Magnetic moments of EuEr2O4 (Pnma)

The starting structure is Materials Project mp-1212745.

Method
VASP relaxed the atoms and the lattice in PBE+U, with PBE PAW potentials (O, Eu, Er_3), a 520 eV cutoff, Gaussian smearing of 0.05 eV, U = 6 eV on Eu f and 2×7×2 k-points along the computed cell's own vectors. The spins are collinear and spin–orbit coupling is left out, so no moment has an orbital part. An atom's moment is the part within a sphere round it, so the atoms' moments needn't add up to the cell's. In a test, a search of spin orders like the one below ended with antiparallel spins for three in four known antiferromagnets, and with parallel ones for seven in eight ferromagnets.

Computing times, on virtual CPUs of a shared server
Method | k-points | Work | Runs | Total CPU time
PBE+U (VASP) | 2×7×2 | 1 cell of 28 atoms, relaxed | 4 | 8.4 h
A total includes any relaxation, mostly from another method's geometry, and further runs for band edges, spin states, other properties or references, whose cells and meshes can differ.

The 4f electrons of Er are frozen in the core, as in Er³⁺, so no computed moment includes theirs. By Hund's rules the free ion has 9 μB, from spin and orbit together, and a crystal's field can lower that. The PBE+U formation energy is against the pure elements, each relaxed by the same method. It includes the fitted corrections of Wang et al. (2021) that the Materials Project uses: −0.687 eV for each O. In a test on known compounds, such values lay typically 0.05 eV per atom from measured enthalpies, and over 0.18 in one case of ten. It doesn't show whether the crystal is stable against other compounds.

Structure
The crystal is orthorhombic (Pnma). Its 28-atom cell in extended XYZ format, in Å:
28
Lattice="10.0892 0 0 0 3.3914 0 0 0 11.8941" pbc="T T T"
O 0.762 0.848 0.91
O 9.328 2.544 10.984
O 4.283 2.544 6.857
O 5.806 0.848 5.037
O 3.8 0.848 0.244
O 6.289 2.544 11.65
O 1.244 2.544 6.191
O 8.845 0.848 5.703
O 2.926 0.848 3.914
O 7.164 2.544 7.981
O 2.119 2.544 9.861
O 7.97 0.848 2.034
O 4.875 0.848 9.32
O 5.214 2.544 2.574
O 0.17 2.544 3.373
O 9.919 0.848 8.521
Eu 2.489 0.848 7.716
Eu 7.6 2.544 4.178
Eu 2.555 2.544 1.769
Eu 7.534 0.848 10.125
Er 0.785 0.848 4.636
Er 9.304 2.544 7.258
Er 4.26 2.544 10.583
Er 5.829 0.848 1.311
Er 5.802 0.848 7.284
Er 4.287 2.544 4.61
Er 9.332 2.544 1.337
Er 0.757 0.848 10.557

Spin moments in μB, without the 4f electrons of Er, in the same order of atoms:
PBE+U: −0.02 −0.02 −0.02 −0.02 −0.02 −0.02 −0.02 −0.02 −0.02 −0.02 −0.02 −0.02 −0.01 −0.01 −0.01 −0.01 6.73 6.73 6.73 6.73 0.01 0.01 0.01 0.01 0.01 0.01 0.01 0.01

Results
Property | Method and value
Net spin moment of the 28-atom cell, without the 4f electrons of Er | PBE+U gives 28.00 μB
Formation energy | PBE+U gives −3.775 eV/atom
Volume | PBE+U gives 14.53 Å³ per atom

In PBE+U the state given has parallel spins, and a gap at the computed k-points. Its spins started with sizes of 7 μB on Eu. The crystal was first relaxed from a start with parallel spins, and two other patterns of signs were then tried at that geometry. The first state is the one given. The nearest other had antiparallel spins that cancel, and lay within 1 meV per atom of Eu of it, above or below. So small a difference leaves the true order open. The relaxation kept the symmetry of the atoms and their starting spins. Any distortions of under 0.02 Å were then averaged out.

Experiment
The measured lattice constant b is 3.3919 Å (Hirose et al., 2009), while PBE+U gives 3.391 Å. The measured lattice constant a is 10.026 Å (Hirose et al., 2009), while PBE+U gives 10.089 Å. The measured lattice constant c is 11.8628 Å (Hirose et al., 2009), while PBE+U gives 11.894 Å.